Relaxed structures: Cd8S3Te5

A uniaxial stress strained Cd8S3Te5 along [0001]. Positive strain is tensile. The atoms and the rest of the lattice relaxed, so that the only stress is the imposed one.

Cd8S3Te5 (P3m1), relaxed in PBEsol (VASP):
{"group": "P3m1", "cell": {"a": 4.414, "c": 28.924}, "sites": [["Cd", "1b", "1/3", "2/3", 0.002], ["Cd", "1b", "1/3", "2/3", 0.2459], ["Cd", "1b", "1/3", "2/3", 0.5138], ["Cd", "1b", "1/3", "2/3", 0.7579], ["Cd", "1c", "2/3", "1/3", 0.1113], ["Cd", "1c", "2/3", "1/3", 0.3798], ["Cd", "1c", "2/3", "1/3", 0.6233], ["Cd", "1c", "2/3", "1/3", 0.8673], ["S", "1b", "1/3", "2/3", 0.0893], ["S", "1b", "1/3", "2/3", 0.6011], ["S", "1b", "1/3", "2/3", 0.8452], ["Te", "1b", "1/3", "2/3", 0.3426], ["Te", "1c", "2/3", "1/3", 0.2087], ["Te", "1c", "2/3", "1/3", 0.4764], ["Te", "1c", "2/3", "1/3", 0.7206], ["Te", "1c", "2/3", "1/3", 0.9647]]}

Cd8S3Te5 (P3m1), -1% uniaxial strain along [0001], relaxed in PBEsol (VASP):
{"group": "P3m1", "cell": {"a": 4.429, "c": 28.635}, "sites": [["Cd", "1b", "1/3", "2/3", 0.0017], ["Cd", "1b", "1/3", "2/3", 0.2455], ["Cd", "1b", "1/3", "2/3", 0.5137], ["Cd", "1b", "1/3", "2/3", 0.7577], ["Cd", "1c", "2/3", "1/3", 0.1108], ["Cd", "1c", "2/3", "1/3", 0.3795], ["Cd", "1c", "2/3", "1/3", 0.6229], ["Cd", "1c", "2/3", "1/3", 0.8668], ["S", "1b", "1/3", "2/3", 0.0896], ["S", "1b", "1/3", "2/3", 0.6016], ["S", "1b", "1/3", "2/3", 0.8457], ["Te", "1b", "1/3", "2/3", 0.3429], ["Te", "1c", "2/3", "1/3", 0.2089], ["Te", "1c", "2/3", "1/3", 0.4769], ["Te", "1c", "2/3", "1/3", 0.721], ["Te", "1c", "2/3", "1/3", 0.9649]]}

Cd8S3Te5 (P3m1), +1% uniaxial strain along [0001], relaxed in PBEsol (VASP):
{"group": "P3m1", "cell": {"a": 4.401, "c": 29.214}, "sites": [["Cd", "1b", "1/3", "2/3", 0.0022], ["Cd", "1b", "1/3", "2/3", 0.2463], ["Cd", "1b", "1/3", "2/3", 0.5142], ["Cd", "1b", "1/3", "2/3", 0.7582], ["Cd", "1c", "2/3", "1/3", 0.1116], ["Cd", "1c", "2/3", "1/3", 0.3802], ["Cd", "1c", "2/3", "1/3", 0.6237], ["Cd", "1c", "2/3", "1/3", 0.8677], ["S", "1b", "1/3", "2/3", 0.0889], ["S", "1b", "1/3", "2/3", 0.6006], ["S", "1b", "1/3", "2/3", 0.8448], ["Te", "1b", "1/3", "2/3", 0.3423], ["Te", "1c", "2/3", "1/3", 0.2085], ["Te", "1c", "2/3", "1/3", 0.4761], ["Te", "1c", "2/3", "1/3", 0.7203], ["Te", "1c", "2/3", "1/3", 0.9644]]}

Cd8S3Te5 (P3m1), +2% uniaxial strain along [0001], relaxed in PBEsol (VASP):
{"group": "P3m1", "cell": {"a": 4.387, "c": 29.503}, "sites": [["Cd", "1b", "1/3", "2/3", 0.0025], ["Cd", "1b", "1/3", "2/3", 0.2467], ["Cd", "1b", "1/3", "2/3", 0.5144], ["Cd", "1b", "1/3", "2/3", 0.7585], ["Cd", "1c", "2/3", "1/3", 0.1119], ["Cd", "1c", "2/3", "1/3", 0.3806], ["Cd", "1c", "2/3", "1/3", 0.6241], ["Cd", "1c", "2/3", "1/3", 0.868], ["S", "1b", "1/3", "2/3", 0.0886], ["S", "1b", "1/3", "2/3", 0.6002], ["S", "1b", "1/3", "2/3", 0.8444], ["Te", "1b", "1/3", "2/3", 0.342], ["Te", "1c", "2/3", "1/3", 0.2083], ["Te", "1c", "2/3", "1/3", 0.4757], ["Te", "1c", "2/3", "1/3", 0.72], ["Te", "1c", "2/3", "1/3", 0.9642]]}

Cd8S3Te5 (P3m1), +2% uniaxial strain along [0001], other dimensions held, relaxed in PBEsol (VASP):
{"group": "P3m1", "cell": {"a": 4.414, "c": 29.503}, "sites": [["Cd", "1b", "1/3", "2/3", 0.0023], ["Cd", "1b", "1/3", "2/3", 0.2465], ["Cd", "1b", "1/3", "2/3", 0.5142], ["Cd", "1b", "1/3", "2/3", 0.7583], ["Cd", "1c", "2/3", "1/3", 0.1118], ["Cd", "1c", "2/3", "1/3", 0.3803], ["Cd", "1c", "2/3", "1/3", 0.624], ["Cd", "1c", "2/3", "1/3", 0.8679], ["S", "1b", "1/3", "2/3", 0.0886], ["S", "1b", "1/3", "2/3", 0.6002], ["S", "1b", "1/3", "2/3", 0.8445], ["Te", "1b", "1/3", "2/3", 0.3422], ["Te", "1c", "2/3", "1/3", 0.2086], ["Te", "1c", "2/3", "1/3", 0.4759], ["Te", "1c", "2/3", "1/3", 0.7203], ["Te", "1c", "2/3", "1/3", 0.9644]]}
